Relaxed structures: Ti3Pd5

In Ti3Pd5, one Ti atom in 12 (next to 10 Pd and 4 Ti) was replaced by Na or In. All runs used one cell of 32 atoms, in which the atoms and the lattice relaxed.

Na substituting for Ti (next to 10 Pd and 4 Ti) in Ti3Pd5 (P4/mmm), 1 in 12, relaxed in r2SCAN:
{"group": "I4/mmm", "cell": {"a": 6.566, "c": 22.982}, "sites": [["Na", "2a", 0, 0, 0], ["Pd", "4d", 0, 0.5, 0.25], ["Pd", "4e", 0, 0, 0.1296], ["Pd", "4e", 0, 0, 0.2488], ["Pd", "4e", 0, 0, 0.3669], ["Pd", "8g", 0, 0.5, 0.1294], ["Pd", "16m", 0.2391, 0.2391, 0.4389], ["Ti", "2b", 0, 0, 0.5], ["Ti", "4c", 0, 0.5, 0], ["Ti", "16m", 0.2494, 0.2494, 0.182]]}

Na substituting for Ti (next to 10 Pd and 4 Ti) in Ti3Pd5 (P4/mmm), 1 in 12, relaxed in PBEsol:
{"group": "I4/mmm", "cell": {"a": 6.532, "c": 22.746}, "sites": [["Na", "2a", 0, 0, 0], ["Pd", "4d", 0, 0.5, 0.25], ["Pd", "4e", 0, 0, 0.1294], ["Pd", "4e", 0, 0, 0.2487], ["Pd", "4e", 0, 0, 0.3669], ["Pd", "8g", 0, 0.5, 0.1293], ["Pd", "16m", 0.2389, 0.2389, 0.4386], ["Ti", "2b", 0, 0, 0.5], ["Ti", "4c", 0, 0.5, 0], ["Ti", "16m", 0.2494, 0.2494, 0.1821]]}

Na substituting for Ti (next to 10 Pd and 4 Ti) in Ti3Pd5 (P4/mmm), 1 in 12, relaxed in HSE06:
{"group": "I4/mmm", "cell": {"a": 6.543, "c": 23.057}, "sites": [["Na", "2a", 0, 0, 0], ["Pd", "4d", 0, 0.5, 0.25], ["Pd", "4e", 0, 0, 0.1305], ["Pd", "4e", 0, 0, 0.249], ["Pd", "4e", 0, 0, 0.3668], ["Pd", "8g", 0, 0.5, 0.1299], ["Pd", "16m", 0.2394, 0.2394, 0.4391], ["Ti", "2b", 0, 0, 0.5], ["Ti", "4c", 0, 0.5, 0], ["Ti", "16m", 0.2494, 0.2494, 0.1816]]}

In substituting for Ti (next to 10 Pd and 4 Ti) in Ti3Pd5 (P4/mmm), 1 in 12, relaxed in r2SCAN:
{"group": "I4/mmm", "cell": {"a": 6.572, "c": 22.941}, "sites": [["In", "2a", 0, 0, 0], ["Pd", "4d", 0, 0.5, 0.25], ["Pd", "4e", 0, 0, 0.1291], ["Pd", "4e", 0, 0, 0.2484], ["Pd", "4e", 0, 0, 0.3675], ["Pd", "8g", 0, 0.5, 0.1295], ["Pd", "16m", 0.2397, 0.2397, 0.439], ["Ti", "2b", 0, 0, 0.5], ["Ti", "4c", 0, 0.5, 0], ["Ti", "16m", 0.2498, 0.2498, 0.1821]]}

In substituting for Ti (next to 10 Pd and 4 Ti) in Ti3Pd5 (P4/mmm), 1 in 12, relaxed in PBEsol:
{"group": "I4/mmm", "cell": {"a": 6.542, "c": 22.691}, "sites": [["In", "2a", 0, 0, 0], ["Pd", "4d", 0, 0.5, 0.25], ["Pd", "4e", 0, 0, 0.1287], ["Pd", "4e", 0, 0, 0.2483], ["Pd", "4e", 0, 0, 0.3676], ["Pd", "8g", 0, 0.5, 0.1293], ["Pd", "16m", 0.2396, 0.2396, 0.4387], ["Ti", "2b", 0, 0, 0.5], ["Ti", "4c", 0, 0.5, 0], ["Ti", "16m", 0.2497, 0.2497, 0.1821]]}

In substituting for Ti (next to 10 Pd and 4 Ti) in Ti3Pd5 (P4/mmm), 1 in 12, relaxed in HSE06:
{"group": "I4/mmm", "cell": {"a": 6.546, "c": 23.027}, "sites": [["In", "2a", 0, 0, 0], ["Pd", "4d", 0, 0.5, 0.25], ["Pd", "4e", 0, 0, 0.13], ["Pd", "4e", 0, 0, 0.2486], ["Pd", "4e", 0, 0, 0.3674], ["Pd", "8g", 0, 0.5, 0.13], ["Pd", "16m", 0.24, 0.24, 0.4392], ["Ti", "2b", 0, 0, 0.5], ["Ti", "4c", 0, 0.5, 0], ["Ti", "16m", 0.25, 0.25, 0.1818]]}
